Relaxed structures: SrCaHgP2

In SrCaHgP2, one Sr atom in 6 was replaced by Na, Y or Ba. All runs used one cell of 30 atoms, in which the atoms and the lattice relaxed.

Na substituting for Sr in SrCaHgP2 (Cmc21), 1 in 6, relaxed in r2SCAN:
30
Lattice="-4.2217 0.0058 6.9136 6.3406 8.4674 0.0121 -6.3411 8.4678 0.0017" pbc="T T T"
Sr 2.117 5.092 0.049
Sr -0.015 13.559 0.047
Sr -2.101 5.141 0.096
P -0.003 2.893 0.183
P -4.215 7.475 0.244
P -0.004 7.49 0.249
P 4.228 7.444 0.258
P 2.126 11.383 0.299
P -2.121 11.399 0.454
Hg -4.29 10.221 1.208
Hg 0.023 10.195 1.193
Hg 4.26 10.218 1.188
Ca -6.34 7.995 2.272
Ca -2.117 8.029 2.257
Ca 2.117 7.982 2.266
Na -0.001 3.376 3.395
Sr -4.187 3.341 3.569
Sr -2.142 11.82 3.586
P -2.111 0.971 3.697
P -2.11 5.556 3.722
P -4.225 9.444 3.733
P 0.013 9.457 3.733
P -4.232 14.01 3.749
P -6.329 5.532 3.763
Hg -0.006 6.695 4.6
Hg -4.226 6.786 4.582
Hg -2.107 15.226 4.6
Ca -2.095 8.922 5.73
Ca 2.113 8.889 5.716
Ca -6.352 9.081 5.704

Na substituting for Sr in SrCaHgP2 (Cmc21), 1 in 6, relaxed in PBEsol:
30
Lattice="-4.1948 0.0036 6.8265 6.3015 8.3293 0.01 -6.3014 8.3292 -0.0013" pbc="T T T"
Sr 2.105 5.002 0.036
Sr -0.015 13.333 0.034
Sr -2.087 5.048 0.086
P -0.003 2.856 0.19
P 4.202 7.325 0.269
P -4.188 7.351 0.255
P -0.005 7.363 0.262
P 2.112 11.208 0.305
P -2.105 11.223 0.453
Hg 4.228 10.011 1.133
Hg -4.253 10.019 1.154
Hg 0.021 10 1.152
Ca -6.298 7.87 2.247
Ca -2.106 7.9 2.235
Ca 2.105 7.855 2.241
Na 0 3.32 3.352
Sr -4.162 3.292 3.507
Sr -2.127 11.633 3.531
P -2.099 0.96 3.663
P -6.29 5.431 3.725
P -2.095 5.457 3.688
P -4.197 9.296 3.694
P 0.013 9.31 3.698
P -4.206 13.775 3.713
Hg -0.005 6.626 4.521
Hg -4.201 6.688 4.512
Hg -2.091 14.998 4.521
Ca 2.105 8.742 5.645
Ca -6.309 8.923 5.631
Ca -2.088 8.773 5.658

Y substituting for Sr in SrCaHgP2 (Cmc21), 1 in 6, relaxed in r2SCAN:
30
Lattice="-4.2401 -0.0409 6.9533 6.3925 8.349 -0.0301 -6.3547 8.3199 -0.0468" pbc="T T T"
Sr -2.113 5.024 -0.017
Sr 2.145 4.997 0.006
P 0.043 7.335 0.249
P 2.145 11.237 0.221
P -4.242 7.329 0.292
P 4.283 7.354 0.253
P -2.093 11.198 0.281
P 0.009 2.924 0.552
Hg -4.182 9.945 1.143
Hg 0.04 9.971 1.087
Hg 4.226 9.977 1.088
Ca -6.36 7.81 2.263
Ca -2.087 7.825 2.261
Ca 2.176 7.794 2.298
Sr -4.242 3.336 3.337
Y -0.048 3.233 3.37
Sr -2.084 11.619 3.443
P -4.354 13.556 3.627
P -2.029 5.36 3.749
P 0.062 9.318 3.716
P -4.274 9.397 3.745
P -2.05 1.23 3.753
P -6.364 5.425 3.813
Hg -2.167 15.039 4.498
Hg -4.214 6.621 4.6
Hg 0.053 6.658 4.583
Ca -6.369 8.749 5.72
Ca -2.094 8.773 5.72
Ca 2.199 8.876 5.751
Sr -4.227 13.303 6.816

Y substituting for Sr in SrCaHgP2 (Cmc21), 1 in 6, relaxed in PBEsol:
30
Lattice="-4.2124 -0.0409 6.8376 6.3236 8.2111 -0.0469 -6.3162 8.2055 -0.0486" pbc="T T T"
Sr -2.095 4.935 -0.018
Sr 2.114 4.928 -0.017
P 0.022 7.211 0.243
P -2.097 11.049 0.194
P 2.105 11.079 0.216
P -4.228 7.212 0.264
P 4.222 7.231 0.258
P 0.004 2.888 0.561
Hg 0.005 9.824 1.035
Hg -4.156 9.811 1.084
Hg 4.168 9.823 1.073
Ca -6.321 7.725 2.21
Ca -2.087 7.701 2.214
Ca 2.11 7.7 2.227
Sr -4.219 3.274 3.302
Sr -2.096 11.447 3.343
Y -0.015 3.148 3.37
P 0.02 9.2 3.642
P -4.298 13.417 3.585
P -2.073 1.128 3.722
P -2.01 5.241 3.664
P -6.329 5.354 3.711
P -4.247 9.282 3.669
Hg -2.158 14.772 4.434
Hg -4.176 6.534 4.48
Hg 0.025 6.561 4.502
Ca -6.321 8.588 5.61
Ca -2.099 8.646 5.608
Ca 2.12 8.731 5.644
Sr -4.222 13.112 6.728

Ba substituting for Sr in SrCaHgP2 (Cmc21), 1 in 6, relaxed in r2SCAN:
30
Lattice="-4.2733 0.0282 6.9466 6.4094 8.4717 0.0341 -6.4097 8.4719 0.0346" pbc="T T T"
Sr -2.145 5.115 0.03
Sr 2.136 5.124 0.049
Sr 0.009 13.589 0.111
P 0.001 2.912 0.213
P -4.262 7.469 0.304
P -0.009 7.465 0.31
P 4.27 7.465 0.304
P -2.137 11.406 0.371
P 2.136 11.396 0.352
Hg -4.284 10.169 1.157
Hg 0.001 10.183 1.199
Hg 4.284 10.167 1.152
Ca -6.407 7.987 2.31
Ca -2.138 7.999 2.314
Ca 2.135 8.002 2.31
Ba 0 3.406 3.509
Sr -4.277 3.364 3.553
Sr -2.133 11.848 3.563
P -2.146 0.981 3.725
P -6.407 5.551 3.813
P -4.26 9.458 3.767
P -0.005 9.483 3.782
P -2.175 5.594 3.852
P -4.239 14.072 3.893
Hg -4.29 6.808 4.657
Hg -0.007 6.809 4.655
Hg -2.113 15.278 4.683
Ca 2.142 8.939 5.773
Ca -6.405 8.983 5.798
Ca -2.148 8.971 5.791

Ba substituting for Sr in SrCaHgP2 (Cmc21), 1 in 6, relaxed in PBEsol:
30
Lattice="-4.2365 0.0288 6.8591 6.3541 8.3432 0.0349 -6.3543 8.3434 0.0355" pbc="T T T"
Sr -2.127 5.032 0.026
Sr 2.118 5.04 0.043
Sr 0.008 13.376 0.106
P 0 2.879 0.215
P -0.009 7.35 0.319
P 4.233 7.348 0.314
P -4.225 7.352 0.312
P -2.118 11.244 0.373
P 2.118 11.233 0.356
Hg -4.246 10 1.132
Hg 4.247 9.997 1.127
Hg 0 10.008 1.17
Ca -6.351 7.867 2.285
Ca -2.12 7.878 2.29
Ca 2.116 7.88 2.287
Ba 0 3.361 3.447
Sr -4.24 3.319 3.498
Sr -2.115 11.675 3.511
P -2.124 0.975 3.688
P -4.226 9.324 3.731
P -0.005 9.344 3.747
P -6.351 5.458 3.772
P -2.153 5.496 3.811
P -4.206 13.845 3.854
Hg -4.252 6.719 4.59
Hg -0.007 6.72 4.588
Hg -2.096 15.059 4.617
Ca -2.129 8.838 5.722
Ca 2.125 8.805 5.704
Ca -6.35 8.852 5.726
